Relaxed structures: KTiS2

In KTiS2, every Ti atom was replaced by Cr or Bi. Each began in the structure of KTiS2, and the atoms and the lattice relaxed within its symmetry.

KCrS2 (R-3m), held on the lattice of KTiS2, spin-polarized, relaxed in PBE (VASP):
{"group": "R-3m", "cell": {"a": 3.659, "c": 21.891}, "sites": [["Cr", "3a", 0, 0, 0], ["K", "3b", 0, 0, 0.5], ["S", "6c", 0, 0, 0.2755]]}
